Relaxed structures: ZrTi3O8

In ZrTi3O8, one O atom in 24 (site 1 of 8) was replaced by N or Cl. All runs used one cell of 36 atoms, in which the atoms and the lattice relaxed.

N substituting for O (site 1 of 8) in ZrTi3O8 (Cm), 1 in 24, spin-polarized, relaxed in PBEsol (VASP):
36
Lattice="2.7788 0 -7.1114 5.2833 -5.7848 0.0392 -5.2833 -5.7848 -0.0392" pbc="T T T"
O 4.63 -7.839 -6.462
O -0.655 -5.785 -6.52
O 4.63 -3.731 -6.462
O -2.837 -5.785 -5.263
O 2.432 -7.682 -5.226
O 2.432 -3.887 -5.226
Zr -0.877 -5.785 -4.496
Zr 4.425 -7.716 -4.445
Zr 4.425 -3.854 -4.445
O 4.938 -5.785 -4.269
O -0.382 -7.707 -4.223
O -0.382 -3.863 -4.223
O 1.131 -9.632 -3.656
O 1.138 -5.785 -3.685
O 1.131 -1.938 -3.656
Ti 1.428 -7.7 -3.492
Ti -3.86 -5.785 -3.495
Ti 1.428 -3.87 -3.492
O 3.236 -7.72 -2.764
O -2.044 -5.785 -2.795
O 3.236 -3.85 -2.764
O -4.272 -5.785 -1.675
O 1.03 -7.651 -1.622
O 1.03 -3.918 -1.622
Ti 2.979 -7.71 -0.859
Ti -2.278 -5.785 -0.897
Ti 2.979 -3.86 -0.859
O -1.896 -7.712 -0.785
O -1.896 -3.857 -0.785
O 3.318 -5.785 -0.691
O -0.49 -9.676 -0.19
O -0.49 -1.893 -0.19
N -0.364 -5.785 -0.118
Ti -0.063 -7.736 -0.025
Ti 5.188 -5.785 0.024
Ti -0.063 -3.834 -0.025

Cl substituting for O (site 1 of 8) in ZrTi3O8 (Cm), 1 in 24, spin-polarized, relaxed in PBEsol (VASP):
36
Lattice="2.8037 -0.0017 -7.136 5.2335 -5.9647 -0.0002 -5.2456 -5.9755 -0.0074" pbc="T T T"
Ti 7.966 -5.964 -7.123
Cl 2.641 -5.995 -6.803
O 4.66 -8.138 -6.484
O -0.652 -6.014 -6.477
O 4.594 -3.761 -6.48
O 2.444 -8.274 -5.216
O -2.813 -5.972 -5.235
O 2.397 -3.723 -5.221
Zr 4.413 -7.958 -4.456
Zr 4.388 -3.961 -4.462
Zr -0.783 -5.975 -4.437
O 4.862 -5.954 -4.358
O -0.339 -7.965 -4.236
O -0.401 -3.985 -4.209
O 1.196 -5.913 -3.741
O 1.099 -9.985 -3.619
Ti 1.446 -8.151 -3.567
Ti 1.428 -4.038 -3.583
O 1.103 -1.943 -3.644
Ti 1.418 -0.086 -3.567
O 3.226 -7.881 -2.782
O -1.998 -6.039 -2.792
O 3.218 -3.99 -2.788
O 1.018 -8.009 -1.645
O -4.175 -5.977 -1.631
O 1.014 -3.852 -1.64
Ti 2.812 -7.665 -0.926
Ti -2.379 -5.939 -0.941
Ti 2.835 -3.86 -0.909
O -1.804 -4.135 -0.763
O -1.805 -7.969 -0.74
O 3.134 -5.888 -0.697
O -0.486 -10.085 -0.257
O -0.554 -1.847 -0.254
Ti -0.117 -3.638 -0.062
Ti -0.023 -8.334 -0.03
